Relaxed structures: Ti3MoCo2

The outermost plane of Co on both faces of a (101) film of Ti3MoCo2 was replaced by Ru, Rh or Ir. The film has 18 atoms in its cell. They relaxed, at the in-plane lattice that an earlier step gave it.

A (101) film of Ti3MoCo2, about 9 Å thick ({310} on the underlying cubic axes), relaxed in PBEsol:
18
Lattice="9.3972 0 0 0 3.0219 0 0 0 20.6971" pbc="T T F"
Ti 5.497 0 6.701
Co 0.623 1.511 6.926
Mo 3.667 1.511 7.341
Ti 8.347 0 7.546
Ti 1.77 0 8.382
Co 6.488 1.511 8.53
Co 9.219 1.511 9.388
Ti 4.674 0 9.472
Ti 7.455 0 10.349
Mo 2.756 1.511 10.349
Ti 0.839 0 11.225
Co 5.691 1.511 11.31
Co 8.422 1.511 12.167
Ti 3.742 0 12.315
Ti 6.563 0 13.152
Mo 1.846 1.511 13.356
Co 4.89 1.511 13.772
Ti 0.016 0 13.996

A (101) film of Ti3MoCo2, about 9 Å thick ({310} on the underlying cubic axes), relaxed in r2SCAN:
18
Lattice="9.3972 0 0 0 3.0219 0 0 0 20.6971" pbc="T T F"
Ti 5.505 0 6.643
Co 0.621 1.511 6.886
Mo 3.673 1.511 7.289
Ti 8.345 0 7.509
Ti 1.769 0 8.361
Co 6.492 1.511 8.514
Co 9.217 1.511 9.377
Ti 4.668 0 9.455
Ti 7.455 0 10.349
Mo 2.756 1.511 10.349
Ti 0.845 0 11.242
Co 5.693 1.511 11.32
Co 8.417 1.511 12.183
Ti 3.744 0 12.337
Ti 6.565 0 13.188
Mo 1.84 1.511 13.408
Co 4.892 1.511 13.811
Ti 0.008 0 14.054

A (101) film of Ti3MoCo2, about 9 Å thick ({310} on the underlying cubic axes), with Ru for the outermost Co, spin-polarized, relaxed in PBEsol:
18
Lattice="9.3972 0 0 0 3.0219 0 0 0 20.2952" pbc="T T F"
Ti 5.513 0 6.496
Ru 0.618 1.511 6.531
Mo 3.687 1.511 7.151
Ti 8.335 0 7.317
Ti 1.772 0 8.17
Co 6.475 1.511 8.337
Co 9.226 1.511 9.178
Ti 4.674 0 9.277
Ti 7.455 0 10.148
Mo 2.756 1.511 10.148
Ti 0.838 0 11.018
Co 5.684 1.511 11.118
Co 8.434 1.511 11.958
Ti 3.74 0 12.125
Ti 6.575 0 12.978
Mo 1.825 1.511 13.144
Ti -0.001 0 13.799
Ru 4.895 1.511 13.764

A (101) film of Ti3MoCo2, about 9 Å thick ({310} on the underlying cubic axes), with Ru for the outermost Co, spin-polarized, relaxed in r2SCAN (doubtful):
18
Lattice="9.3972 0 0 0 3.0219 0 0 0 20.2952" pbc="T T F"
Ti 5.471 0 6.383
Ru 0.63 1.511 6.414
Mo 3.652 1.511 7.089
Ti 8.34 0 7.237
Ti 1.756 0 8.109
Co 6.469 1.511 8.241
Co 9.251 1.511 9.138
Ti 4.656 0 9.262
Ti 7.455 0 10.148
Mo 2.756 1.511 10.148
Ti 0.856 0 11.034
Co 5.659 1.511 11.157
Co 8.441 1.511 12.054
Ti 3.757 0 12.186
Ti 6.569 0 13.058
Mo 1.861 1.511 13.207
Ti 0.042 0 13.912
Ru 4.882 1.511 13.881

A (101) film of Ti3MoCo2, about 9 Å thick ({310} on the underlying cubic axes), with Rh for the outermost Co, spin-polarized, relaxed in PBEsol:
18
Lattice="9.3972 0 0 0 3.0219 0 0 0 20.2952" pbc="T T F"
Ti 5.532 0 6.481
Rh 0.672 1.511 6.459
Mo 3.697 1.511 7.154
Ti 8.337 0 7.33
Ti 1.814 0 8.17
Co 6.511 1.511 8.296
Co 9.228 1.511 9.137
Ti 4.686 0 9.279
Ti 7.455 0 10.148
Mo 2.756 1.511 10.148
Ti 0.827 0 11.017
Co 5.682 1.511 11.158
Co 8.399 1.511 11.999
Ti 3.698 0 12.125
Ti 6.573 0 12.965
Mo 1.816 1.511 13.141
Ti 9.378 0 13.814
Rh 4.84 1.511 13.836

A (101) film of Ti3MoCo2, about 9 Å thick ({310} on the underlying cubic axes), with Rh for the outermost Co, spin-polarized, relaxed in r2SCAN (doubtful):
18
Lattice="9.3972 0 0 0 3.0219 0 0 0 20.2952" pbc="T T F"
Ti 5.469 0 6.367
Rh 0.661 1.511 6.394
Mo 3.65 1.511 7.093
Ti 8.316 0 7.268
Ti 1.793 0 8.146
Co 6.488 1.511 8.226
Co 9.253 1.511 9.126
Ti 4.663 0 9.251
Ti 7.455 0 10.148
Mo 2.756 1.511 10.148
Ti 0.85 0 11.044
Co 5.656 1.511 11.169
Ti 3.72 0 12.149
Co 8.422 1.511 12.069
Ti 6.594 0 13.028
Mo 1.862 1.511 13.202
Ti 0.043 0 13.928
Rh 4.852 1.511 13.901

A (101) film of Ti3MoCo2, about 9 Å thick ({310} on the underlying cubic axes), with Ir for the outermost Co, spin-polarized, relaxed in PBEsol:
18
Lattice="9.3972 0 0 0 3.0219 0 0 0 20.2952" pbc="T T F"
Ti 5.533 0 6.475
Ir 0.711 1.511 6.463
Mo 3.697 1.511 7.144
Ti 8.337 0 7.297
Ti 1.807 0 8.176
Co 6.502 1.511 8.299
Co 9.221 1.511 9.147
Ti 4.687 0 9.27
Ti 7.455 0 10.148
Mo 2.756 1.511 10.148
Ti 0.826 0 11.025
Co 5.689 1.511 11.148
Co 8.408 1.511 11.996
Ti 3.706 0 12.12
Ti 6.573 0 12.998
Mo 1.816 1.511 13.151
Ti 9.377 0 13.82
Ir 4.802 1.511 13.832

A (101) film of Ti3MoCo2, about 9 Å thick ({310} on the underlying cubic axes), with Ir for the outermost Co, spin-polarized, relaxed in r2SCAN (doubtful):
18
Lattice="9.3972 0 0 0 3.0219 0 0 0 20.2952" pbc="T T F"
Ti 5.474 0 6.367
Ir 0.697 1.511 6.4
Mo 3.652 1.511 7.083
Ti 8.315 0 7.243
Ti 1.786 0 8.143
Co 6.481 1.511 8.223
Co 9.247 1.511 9.135
Ti 4.663 0 9.248
Ti 7.455 0 10.148
Mo 2.756 1.511 10.148
Ti 0.849 0 11.047
Co 5.662 1.511 11.16
Co 8.429 1.511 12.072
Ti 3.727 0 12.152
Ti 6.595 0 13.053
Mo 1.861 1.511 13.213
Ti 0.039 0 13.928
Ir 4.815 1.511 13.895
